Relaxed structures: Mo4SSe3Te4

In Mo4SSe3Te4, one Mo atom in 16 (next to 6 Te) was replaced by Fe, Sb or Ta. All runs used one cell of 48 atoms, in which the atoms and the lattice relaxed.

Mo4SSe3Te4 (P3m1), relaxed in r2SCAN+rVV10:
{"group": "P3m1", "cell": {"a": 3.403, "c": 27.071}, "sites": [["Mo", "1b", "1/3", "2/3", 0.3716], ["Mo", "1b", "1/3", "2/3", 0.8764], ["Mo", "1c", "2/3", "1/3", 0.1189], ["Mo", "1c", "2/3", "1/3", 0.6247], ["S", "1b", "1/3", "2/3", 0.0653], ["Se", "1b", "1/3", "2/3", 0.5647], ["Se", "1b", "1/3", "2/3", 0.6849], ["Se", "1c", "2/3", "1/3", 0.3122], ["Te", "1b", "1/3", "2/3", 0.1881], ["Te", "1c", "2/3", "1/3", 0.4404], ["Te", "1c", "2/3", "1/3", 0.8082], ["Te", "1c", "2/3", "1/3", 0.9448]]}

Mo4SSe3Te4 (P3m1), relaxed in rVV10:
{"group": "P3m1", "cell": {"a": 3.457, "c": 27.135}, "sites": [["Mo", "1b", "1/3", "2/3", 0.1234], ["Mo", "1b", "1/3", "2/3", 0.6285], ["Mo", "1c", "2/3", "1/3", 0.3754], ["Mo", "1c", "2/3", "1/3", 0.8814], ["S", "1b", "1/3", "2/3", 0.9355], ["Se", "1b", "1/3", "2/3", 0.3143], ["Se", "1b", "1/3", "2/3", 0.4363], ["Se", "1c", "2/3", "1/3", 0.6888], ["Te", "1b", "1/3", "2/3", 0.8112], ["Te", "1c", "2/3", "1/3", 0.054], ["Te", "1c", "2/3", "1/3", 0.1925], ["Te", "1c", "2/3", "1/3", 0.5587]]}

Fe substituting for Mo (next to 6 Te) in Mo4SSe3Te4 (P3m1), 1 in 16, spin-polarized, relaxed in r2SCAN+rVV10:
{"group": "P3m1", "cell": {"a": 6.801, "c": 27.054}, "sites": [["Fe", "1a", 0, 0, 0.1231], ["Mo", "1a", 0, 0, 0.6286], ["Mo", "1c", "2/3", "1/3", 0.3755], ["Mo", "1c", "2/3", "1/3", 0.8813], ["Mo", "3d", 0, 0.5, 0.6285], ["Mo", "3d", 0.1667, 0.3333, 0.8812], ["Mo", "3d", 0.1667, 0.3334, 0.3755], ["Mo", "3d", 0.5039, 0.0077, 0.1231], ["S", "1a", 0, 0, 0.9347], ["S", "3d", 0.0005, 0.5002, 0.9349], ["Se", "1a", 0, 0, 0.3155], ["Se", "1a", 0, 0, 0.4355], ["Se", "1c", "2/3", "1/3", 0.688], ["Se", "3d", 0.0004, 0.5002, 0.3153], ["Se", "3d", 0.1667, 0.3333, 0.688], ["Se", "3d", 0.5001, 0.0001, 0.4355], ["Te", "1a", 0, 0, 0.8119], ["Te", "1c", "2/3", "1/3", 0.0534], ["Te", "1c", "2/3", "1/3", 0.1927], ["Te", "1c", "2/3", "1/3", 0.5597], ["Te", "3d", 0.1639, 0.3278, 0.056], ["Te", "3d", 0.1641, 0.3281, 0.1902], ["Te", "3d", 0.1667, 0.3333, 0.5597], ["Te", "3d", 0.5001, 0.0002, 0.812]]}

Fe substituting for Mo (next to 6 Te) in Mo4SSe3Te4 (P3m1), 1 in 16, spin-polarized, relaxed in rVV10:
{"group": "P3m1", "cell": {"a": 6.906, "c": 27.103}, "sites": [["Fe", "1a", 0, 0, 0.123], ["Mo", "1a", 0, 0, 0.6288], ["Mo", "1c", "2/3", "1/3", 0.3751], ["Mo", "1c", "2/3", "1/3", 0.8819], ["Mo", "3d", 0.0001, 0.5001, 0.6288], ["Mo", "3d", 0.1667, 0.3334, 0.8818], ["Mo", "3d", 0.1667, 0.3334, 0.3752], ["Mo", "3d", 0.5046, 0.0093, 0.1229], ["S", "1a", 0, 0, 0.9357], ["S", "3d", 0.0007, 0.5004, 0.936], ["Se", "1a", 0, 0, 0.3142], ["Se", "1a", 0, 0, 0.4362], ["Se", "1c", "2/3", "1/3", 0.6892], ["Se", "3d", 0.0006, 0.5003, 0.314], ["Se", "3d", 0.1667, 0.3333, 0.6892], ["Se", "3d", 0.5001, 0.0002, 0.4362], ["Te", "1a", 0, 0, 0.8113], ["Te", "1c", "2/3", "1/3", 0.0517], ["Te", "1c", "2/3", "1/3", 0.1939], ["Te", "1c", "2/3", "1/3", 0.5589], ["Te", "3d", 0.1629, 0.3259, 0.0554], ["Te", "3d", 0.1632, 0.3264, 0.1904], ["Te", "3d", 0.1667, 0.3334, 0.5588], ["Te", "3d", 0.5001, 0.0002, 0.8114]]}

Sb substituting for Mo (next to 6 Te) in Mo4SSe3Te4 (P3m1), 1 in 16, relaxed in r2SCAN+rVV10 (doubtful: the result may have an error that comes from the set-up or the analysis):
48
Lattice="6.7664 -0.0427 0.0027 -3.42 5.9536 -0.0055 0.0118 -0.021 27.6396" pbc="T T T"
Te 1.957 0.787 1.029
Te 4.918 1.044 1.219
Te -0.013 3.999 1.604
Te 3.305 3.911 1.787
Sb 0.277 1.633 3.396
Mo 3.175 1.606 3.408
Mo -1.606 5.255 3.401
Mo 1.585 5.364 3.402
Te 3.307 3.907 5.019
Te -0.014 3.98 5.178
Te 4.93 1.02 5.611
Te 1.928 0.794 5.783
Se -0.008 1.971 8.904
Se 3.375 1.96 8.916
Se -1.722 4.933 8.905
Se 1.665 4.921 8.897
Mo 5.067 0.943 10.532
Mo 1.684 0.963 10.53
Mo -0.025 3.942 10.533
Mo 3.353 3.925 10.541
Se 3.372 1.947 12.157
Se -0.009 1.968 12.152
Se -1.718 4.948 12.154
Se 1.659 4.93 12.156
Te 5.056 0.94 15.515
Te 1.673 0.961 15.513
Te -0.037 3.938 15.511
Te 3.346 3.917 15.512
Mo 3.362 1.946 17.375
Mo -0.02 1.967 17.374
Mo -1.731 4.944 17.371
Mo 1.653 4.923 17.372
Se 5.054 0.943 18.984
Se 1.671 0.964 18.983
Se -0.039 3.94 18.98
Se 3.344 3.919 18.982
Te -0.015 1.981 22.335
Te 3.367 1.96 22.334
Te 1.654 4.941 22.329
Te -1.725 4.959 22.329
Mo 1.677 0.978 24.207
Mo 5.06 0.957 24.21
Mo 3.346 3.939 24.199
Mo -0.032 3.956 24.204
S 3.367 1.975 25.648
S -0.015 1.985 25.659
S 1.656 4.939 25.663
S -1.731 4.952 25.65

Sb substituting for Mo (next to 6 Te) in Mo4SSe3Te4 (P3m1), 1 in 16, relaxed in rVV10 (doubtful: the result may have an error that comes from the set-up or the analysis):
48
Lattice="6.8971 -0.0328 0.0033 -3.4769 6.0186 -0.0057 0.0146 -0.0205 27.7568" pbc="T T T"
Te 1.992 0.811 1.001
Te 4.999 1.033 1.156
Te -0.002 4.008 1.54
Te 3.391 4.011 1.795
Sb 0.24 1.612 3.405
Mo 3.271 1.64 3.42
Mo -1.539 5.332 3.415
Mo 1.546 5.44 3.416
Te 3.394 4.003 5.039
Te -0.003 3.979 5.264
Te 5.016 1.006 5.702
Te 1.962 0.818 5.84
Se -0.004 1.991 8.924
Se 3.445 1.989 8.939
Se -1.748 4.986 8.924
Se 1.707 4.979 8.915
Mo 1.72 0.977 10.581
Mo 5.17 0.962 10.583
Mo -0.017 3.988 10.584
Mo 3.426 3.979 10.595
Se -0.005 1.988 12.232
Se 3.441 1.973 12.238
Se -1.742 5.002 12.235
Se 1.698 4.989 12.237
Te 1.71 0.979 15.558
Te 5.159 0.963 15.56
Te -0.028 3.988 15.556
Te 3.42 3.972 15.557
Mo -1.754 5 17.448
Mo 1.694 4.984 17.449
Mo -0.016 1.991 17.451
Mo 3.433 1.975 17.452
Se 1.708 0.981 19.089
Se 5.157 0.965 19.09
Se -0.03 3.991 19.086
Se 3.418 3.975 19.088
Te -0.013 2.006 22.403
Te 3.435 1.991 22.402
Te -1.75 5.017 22.396
Te 1.693 5.003 22.397
Mo 1.711 0.996 24.309
Mo 5.16 0.98 24.312
Mo -0.025 4.007 24.307
Mo 3.417 3.997 24.3
S -0.013 2.009 25.776
S 3.435 2.007 25.763
S -1.758 5.009 25.767
S 1.697 5.001 25.78

Ta substituting for Mo (next to 6 Te) in Mo4SSe3Te4 (P3m1), 1 in 16, spin-polarized, relaxed in r2SCAN+rVV10:
{"group": "P3m1", "cell": {"a": 6.814, "c": 27.137}, "sites": [["Mo", "1a", 0, 0, 0.6284], ["Mo", "1c", "2/3", "1/3", 0.3762], ["Mo", "1c", "2/3", "1/3", 0.8803], ["Mo", "3d", 0, 0.5, 0.6284], ["Mo", "3d", 0.0164, 0.5082, 0.1236], ["Mo", "3d", 0.1667, 0.3335, 0.8804], ["Mo", "3d", 0.1667, 0.3335, 0.3761], ["S", "1a", 0, 0, 0.9338], ["S", "3d", 0.5002, 0.0003, 0.9338], ["Se", "1a", 0, 0, 0.3161], ["Se", "1a", 0, 0, 0.4358], ["Se", "1c", "2/3", "1/3", 0.6876], ["Se", "3d", 0.0002, 0.5001, 0.4359], ["Se", "3d", 0.1667, 0.3333, 0.6876], ["Se", "3d", 0.5002, 0.0004, 0.3161], ["Ta", "1a", 0, 0, 0.1235], ["Te", "1a", 0, 0, 0.8115], ["Te", "1c", "2/3", "1/3", 0.0584], ["Te", "1c", "2/3", "1/3", 0.1884], ["Te", "1c", "2/3", "1/3", 0.5598], ["Te", "3d", 0.0001, 0.5001, 0.8114], ["Te", "3d", 0.1667, 0.3333, 0.5598], ["Te", "3d", 0.1681, 0.3363, 0.1938], ["Te", "3d", 0.1683, 0.3366, 0.0531]]}

Ta substituting for Mo (next to 6 Te) in Mo4SSe3Te4 (P3m1), 1 in 16, spin-polarized, relaxed in rVV10:
{"group": "P3m1", "cell": {"a": 6.922, "c": 27.169}, "sites": [["Mo", "1a", 0, 0, 0.6286], ["Mo", "1c", "2/3", "1/3", 0.3761], ["Mo", "1c", "2/3", "1/3", 0.8809], ["Mo", "3d", 0, 0.5, 0.6286], ["Mo", "3d", 0.0154, 0.5077, 0.1232], ["Mo", "3d", 0.1668, 0.3335, 0.8809], ["Mo", "3d", 0.1668, 0.3335, 0.376], ["S", "1a", 0, 0, 0.9347], ["S", "3d", 0.5002, 0.0003, 0.9348], ["Se", "1a", 0, 0, 0.3151], ["Se", "1a", 0, 0, 0.4367], ["Se", "1c", "2/3", "1/3", 0.6888], ["Se", "3d", 0.0002, 0.5001, 0.4368], ["Se", "3d", 0.1667, 0.3333, 0.6888], ["Se", "3d", 0.5002, 0.0004, 0.315], ["Ta", "1a", 0, 0, 0.1231], ["Te", "1a", 0, 0, 0.8109], ["Te", "1c", "2/3", "1/3", 0.057], ["Te", "1c", "2/3", "1/3", 0.1892], ["Te", "1c", "2/3", "1/3", 0.5589], ["Te", "3d", 0.0001, 0.5, 0.8108], ["Te", "3d", 0.1667, 0.3333, 0.5589], ["Te", "3d", 0.168, 0.336, 0.1945], ["Te", "3d", 0.1681, 0.3362, 0.0517]]}
